CaMgIn2Al (I-4m2)

CaMgIn2Al was built from CaMgGa2Al (I-4m2) by replacing Ga by In.

How was it computed?
r2SCAN: meta-GGA DFT (VASP), gave the structure
PBEsol: plane-wave DFT (VASP), relaxed for itself
MACE-MPA-0: machine-learned potential, relaxed for itself
optPBE-vdW: plane-wave DFT (VASP), relaxed for itself

Computing times, on virtual CPUs of a shared Intel Xeon server
Method | k-points | One run
r2SCAN (VASP) | 9×9×9 | not given
r2SCAN (GPAW) | 9×9×9 | 6.3 min on 8 CPUs
PBEsol (VASP) | 9×9×9 | not given
optPBE-vdW (VASP) | 9×9×9 | not given
HSE06 (VASP) | 8×8×8 | not given
MACE-MPA-0 | n/a | under 1 s on 1 CPU
One run is the wall time to compute the 5-atom cell from scratch, at fixed geometry with those k-points, plus any analysis of its bands, orbitals and charges, which differs between methods. HSE06 (VASP) takes its exact exchange from every second k-point along each axis.

optPBE-vdW is a nonlocal van der Waals functional whose exchange was fitted to molecular dimers. The density of states is a broadened average over interpolated bands, and can be 20% or more from the value at the Fermi level itself.

Where are the atoms?
Tetragonal, I-4m2 (No. 119), with a = 4.484 Å, c = 12.401 Å
Mg 2c (0, 1/2, 1/4)
Al 2d (1/2, 0, 1/4)
Ca 2a (0, 0, 0)
In 4e (0, 0, 0.3881)

What does the calculation predict?
Property | r2SCAN | PBEsol | MACE-MPA-0 | optPBE-vdW
Formation energy (eV/atom) | −0.315 | −0.246 | −0.211 | −0.240
Volume per atom (Å³) | 24.94 | 24.48 | 25.78 | 25.59
Bulk modulus (GPa) | n/a | n/a | 42 | n/a
Density of states at E_F (states/eV per atom) | 0.21 | 0.25 | n/a | 0.26

It has no band gap in r2SCAN. It has none in HSE06 either.

What is known of its stability?
At 0 K, MACE-MPA-0 finds no imaginary vibration in a supercell of 40 atoms.